Relaxed structures: La2O3

In strained La2O3, one O atom in 18 was replaced by N or F. All runs used one cell of 30 atoms, in which the atoms and the lattice normal to the strained plane relaxed.

La2O3 (P6/mmm), under +2% of biaxial strain in the (0001) plane, relaxed in PBEsol (GPAW):
{"group": "P6/mmm", "cell": {"a": 6.425, "c": 3.233}, "sites": [["La", "2d", "1/3", "2/3", 0.5], ["O", "3f", 0, 0.5, 0]]}

N substituting for O in La2O3 (P6/mmm), under +2% of biaxial strain in the (0001) plane, 1 in 18, spin-polarized, relaxed in PBEsol (GPAW):
{"group": "C2/m", "cell": {"a": 14.491, "b": 11.129, "c": 9.135, "beta": 108.98}, "sites": [["La", "8j", 0.0836, 0.1663, 0.9175], ["La", "8j", 0.0846, 0.3292, 0.4151], ["La", "8j", 0.2498, 0.3342, 0.2487], ["N", "2d", 0, 0.5, 0.5], ["O", "2a", 0, 0, 0], ["O", "4e", 0.25, 0.25, 0], ["O", "4f", 0.25, 0.25, 0.5], ["O", "4i", 0.1666, 0, 0.8345], ["O", "4i", 0.1685, 0.5, 0.3295], ["O", "8j", 0.0831, 0.25, 0.6665], ["O", "8j", 0.0835, 0.2486, 0.1644]]}
